Triclinic Ag2HgBr2I2 from first principles

The starting structure is a calculated one from the Open Quantum Materials Database.

We optimised the atoms and lattice with plane-wave HSE06 in our DFT code. For comparison we relaxed it with r2SCAN (our DFT code) and r2SCAN+SOC (our DFT code).

Computing times, on virtual CPUs of a shared AMD EPYC server
Method | k-points | One run
HSE06 (our DFT code) | 3×3×2 | 99 s on 1 CPU
r2SCAN (our DFT code) | 5×5×4 | 2.3 min on 1 CPU
r2SCAN-L (VASP) | 5×5×4 | not given
r2SCAN+SOC (our DFT code) | 5×5×4 | 2.6 min on 2 CPUs
DSH (VASP) | 3×3×2 | not given
One run is the wall time to compute the 7-atom cell from scratch, at fixed geometry with those k-points, plus any analysis of its bands, orbitals and charges, which differs between methods. One run of DSH (VASP) leaves out the run for its permittivity. Semilocal runs correct the energies, forces and stresses of HSE06 (our DFT code) for a coarse k-mesh, and a single run's time leaves them out.

The formation energy's elemental references include the Br2 molecule and the I2 molecule. The HSE06 k-mesh is coarse, which can put its gap about 0.05 eV off.

The crystal is triclinic (P1). Its primitive cell in POSCAR format:
Ag2HgBr2I2
1.0
6.2267 -0.0004 -0.0047
-0.0135 6.3782 0.0445
-3.0372 -3.016 6.4503
Br Ag I Hg
2 2 2 1
Direct
0.3784 0.8626 0.2364
0.6282 0.6424 0.7618
0.0057 0.0062 0.0051
0.2537 0.7561 0.4986
0.1019 0.1429 0.7293
0.8684 0.3752 0.2679
0.4993 0.4943 0.9938

At 0 K, PBEsol in our DFT code finds no imaginary vibration at the zone centre.

Property | Method and value
Band gap (eV) | HSE06 gives 2.36, r2SCAN gives 1.58, r2SCAN+SOC gives 1.46
Formation energy (eV/atom) | HSE06 gives −0.544, r2SCAN gives −0.528, r2SCAN+SOC gives −0.527
Volume per atom (Å³) | HSE06 gives 36.70, r2SCAN gives 35.14, r2SCAN+SOC gives 35.04
Bulk modulus (GPa) | HSE06 gives 11, r2SCAN gives 14
Harmonic-mean electron mass (m_e) | r2SCAN gives 0.285, r2SCAN+SOC gives 0.277
Harmonic-mean hole mass (m_e) | r2SCAN gives 0.63, r2SCAN+SOC gives 0.55

In HSE06 the gap is direct. The tight-binding model GFN1-xTB disagrees on the harmonic-mean hole mass, giving 0.98 m_e. The hybrid DSH in the program VASP disagrees on the band gap, giving 3.36 eV.